Tetragonal Ta5W2 from first principles

This crystal was built from Nb5W2 (I4/mmm) by replacing Nb by Ta.

VASP relaxed the cell in r2SCAN, with PBE PAW potentials (Ta_pv, W_sv), a 500 eV cutoff, Gaussian smearing of 0.1 eV. A copy was also relaxed with PBEsol (VASP) and the machine-learned potential PET-OMat-S.

Computing times, on virtual CPUs of a shared Intel Xeon server
Method | k-points | One run
r2SCAN (VASP) | 12×12×12 | 3.9 min on 4 CPUs
PBEsol (VASP) | 12×12×12 | 68 s on 6 CPUs
MS1 (VASP) | 12×12×12 | 2.8 min on 4 CPUs
PET-OMat-S | n/a | under 1 s on 1 CPU
One run is the wall time to compute the 7-atom cell from scratch, at fixed geometry with those k-points, plus any analysis of its bands, orbitals and charges, which differs between methods.

The density of states is a broadened average over interpolated bands, and can be 20% or more from the value at the Fermi level itself.

Property | Method and value
Formation energy (eV/atom) | r2SCAN gives −0.032, PBEsol gives −0.035, PET-OMat-S gives −0.035
Volume per atom (Å³) | r2SCAN gives 17.41, PBEsol gives 17.02, PET-OMat-S gives 17.58
Bulk modulus (GPa) | PET-OMat-S gives 210
Density of states at E_F (states/eV per atom) | r2SCAN gives 0.91, PBEsol gives 0.92

It has no band gap in r2SCAN, and the states at the Fermi level are mainly Ta d.

At 0 K, PET-OMat-S finds no imaginary vibration in a supercell of 28 atoms.

The crystal is tetragonal (I4/mmm). Its primitive cell in extended XYZ format, in Å:
7
Lattice="0 -3.2418 0 -3.2418 0 0 1.6209 -1.6209 -11.5943" pbc="T T T"
Ta 0 0 0
Ta -1.621 -1.621 -8.193
Ta 0 -3.242 -3.401
Ta -1.621 -1.621 -1.695
Ta 0 -3.242 -9.9
W -1.621 -1.621 -5.031
W 0 -3.242 -6.563